Relaxed structures: SrAg4Sb2

The amount of Cd in SrAg4Sb2 was varied, by putting it in place of one Ag atom (14-fold site) in cells of 28 and 7 atoms. In each cell the atoms and the lattice relaxed.

Cd substituting for Ag (14-fold site) in SrAg4Sb2 (R-3m), 6.25% Cd, relaxed in r2SCAN (VASP):
{"group": "R3m", "cell": {"a": 9.489, "c": 25.497}, "sites": [["Ag", "3a", 0, 0, 0.4442], ["Ag", "3a", 0, 0, 0.5711], ["Ag", "3a", 0, 0, 0.8562], ["Ag", "9b", 0.1669, 0.3338, 0.7675], ["Ag", "9b", 0.1679, 0.3358, 0.895], ["Ag", "9b", 0.1706, 0.3413, 0.4775], ["Ag", "9b", 0.1741, 0.3483, 0.1893], ["Cd", "3a", 0, 0, 0.143], ["Sb", "3a", 0, 0, 0.2564], ["Sb", "3a", 0, 0, 0.7442], ["Sb", "9b", 0.1678, 0.3355, 0.5886], ["Sb", "9b", 0.1684, 0.3367, 0.0779], ["Sr", "3a", 0, 0, 0.9991], ["Sr", "9b", 0.1674, 0.3349, 0.3329]]}

Cd substituting for Ag (14-fold site) in SrAg4Sb2 (R-3m), 6.25% Cd, relaxed in PBEsol (VASP):
{"group": "R3m", "cell": {"a": 9.352, "c": 25.023}, "sites": [["Ag", "3a", 0, 0, 0.1422], ["Ag", "3a", 0, 0, 0.4292], ["Ag", "3a", 0, 0, 0.5534], ["Ag", "9b", 0.0028, 0.5014, 0.5654], ["Ag", "9b", 0.0048, 0.5024, 0.4396], ["Ag", "9b", 0.009, 0.5045, 0.8569], ["Ag", "9b", 0.014, 0.507, 0.144], ["Cd", "3a", 0, 0, 0.8558], ["Sb", "3a", 0, 0, 0.2554], ["Sb", "3a", 0, 0, 0.7408], ["Sb", "9b", 0.0031, 0.5016, 0.7447], ["Sb", "9b", 0.0056, 0.5028, 0.2566], ["Sr", "3a", 0, 0, 0.0003], ["Sr", "9b", 0.0038, 0.5019, 0.0005]]}

Cd substituting for Ag (14-fold site) in SrAg4Sb2 (R-3m), 25% Cd, relaxed in r2SCAN (VASP):
7
Lattice="2.3549 4.0789 0 -2.3549 4.0789 0 0 -2.7193 8.752" pbc="T T T"
Sr 0 0 0.045
Sb 0 5.439 1.934
Ag 0 2.719 2.811
Ag 0 0 3.888
Cd 0 5.439 4.869
Ag 0 2.719 5.905
Sb 0 0 6.805

Cd substituting for Ag (14-fold site) in SrAg4Sb2 (R-3m), 25% Cd, relaxed in PBEsol (VASP):
7
Lattice="2.3258 4.0284 0 -2.3258 4.0284 0 0 -2.6856 8.5728" pbc="T T T"
Sr 0 0 0.037
Sb 0 5.371 1.881
Ag 0 2.686 2.733
Ag 0 0 3.777
Cd 0 5.371 4.792
Ag 0 2.686 5.816
Sb 0 0 6.683
